Relaxed structures: Sn3PbSe4

In Sn3PbSe4, one Pb atom in 4 was replaced by Na, Al or Ge. All runs used one cell of 32 atoms, in which the atoms and the lattice relaxed.

Sn3PbSe4 (Pm-3m), relaxed in SCAN (VASP):
{"group": "Pm-3m", "cell": {"a": 6.033}, "sites": [["Pb", "1b", 0.5, 0.5, 0.5], ["Se", "1a", 0, 0, 0], ["Se", "3c", 0, 0.5, 0.5], ["Sn", "3d", 0, 0, 0.5]]}

Na substituting for Pb in Sn3PbSe4 (Pm-3m), 1 in 4, relaxed in r2SCAN (our DFT code) (doubtful: the cell's symmetry or starting geometry may have kept it from a lower structure):
{"group": "Im-3m", "cell": {"a": 12.046}, "sites": [["Na", "2a", 0, 0, 0], ["Pb", "6b", 0, 0, 0.5], ["Se", "8c", 0.25, 0.25, 0.25], ["Se", "12d", 0, 0.25, 0.5], ["Se", "12e", 0, 0, 0.2474], ["Sn", "24h", 0, 0.2477, 0.2477]]}

Na substituting for Pb in Sn3PbSe4 (Pm-3m), 1 in 4, relaxed in PBEsol (our DFT code) (doubtful: the cell's symmetry or starting geometry may have kept it from a lower structure):
{"group": "Im-3m", "cell": {"a": 11.919}, "sites": [["Na", "2a", 0, 0, 0], ["Pb", "6b", 0, 0, 0.5], ["Se", "8c", 0.25, 0.25, 0.25], ["Se", "12d", 0, 0.25, 0.5], ["Se", "12e", 0, 0, 0.2479], ["Sn", "24h", 0, 0.248, 0.248]]}

Al substituting for Pb in Sn3PbSe4 (Pm-3m), 1 in 4, spin-polarized, relaxed in r2SCAN (our DFT code) (doubtful: the cell's symmetry or starting geometry may have kept it from a lower structure):
{"group": "Im-3m", "cell": {"a": 12.003}, "sites": [["Al", "2a", 0, 0, 0], ["Pb", "6b", 0, 0, 0.5], ["Se", "8c", 0.25, 0.25, 0.25], ["Se", "12d", 0, 0.25, 0.5], ["Se", "12e", 0, 0, 0.2301], ["Sn", "24h", 0, 0.2488, 0.2488]]}

Al substituting for Pb in Sn3PbSe4 (Pm-3m), 1 in 4, spin-polarized, relaxed in PBEsol (our DFT code) (doubtful: the cell's symmetry or starting geometry may have kept it from a lower structure):
{"group": "Im-3m", "cell": {"a": 11.869}, "sites": [["Al", "2a", 0, 0, 0], ["Pb", "6b", 0, 0, 0.5], ["Se", "8c", 0.25, 0.25, 0.25], ["Se", "12d", 0, 0.25, 0.5], ["Se", "12e", 0, 0, 0.2303], ["Sn", "24h", 0, 0.2489, 0.2489]]}

Ge substituting for Pb in Sn3PbSe4 (Pm-3m), 1 in 4, relaxed in r2SCAN (our DFT code) (doubtful: the cell's symmetry or starting geometry may have kept it from a lower structure):
{"group": "Im-3m", "cell": {"a": 12.03}, "sites": [["Ge", "2a", 0, 0, 0], ["Pb", "6b", 0, 0, 0.5], ["Se", "8c", 0.25, 0.25, 0.25], ["Se", "12d", 0, 0.25, 0.5], ["Se", "12e", 0, 0, 0.2406], ["Sn", "24h", 0, 0.2488, 0.2488]]}

Ge substituting for Pb in Sn3PbSe4 (Pm-3m), 1 in 4, relaxed in PBEsol (our DFT code) (doubtful: the cell's symmetry or starting geometry may have kept it from a lower structure):
{"group": "Im-3m", "cell": {"a": 11.894}, "sites": [["Ge", "2a", 0, 0, 0], ["Pb", "6b", 0, 0, 0.5], ["Se", "8c", 0.25, 0.25, 0.25], ["Se", "12d", 0, 0.25, 0.5], ["Se", "12e", 0, 0, 0.2403], ["Sn", "24h", 0, 0.2489, 0.2489]]}

Ge substituting for Pb in Sn3PbSe4 (Pm-3m), 1 in 4, relaxed in SCAN (VASP) (doubtful: the cell's symmetry or starting geometry may have kept it from a lower structure):
{"group": "Im-3m", "cell": {"a": 11.998}, "sites": [["Ge", "2a", 0, 0, 0], ["Pb", "6b", 0, 0, 0.5], ["Se", "8c", 0.25, 0.25, 0.25], ["Se", "12d", 0, 0.25, 0.5], ["Se", "12e", 0, 0, 0.241], ["Sn", "24h", 0, 0.2488, 0.2488]]}
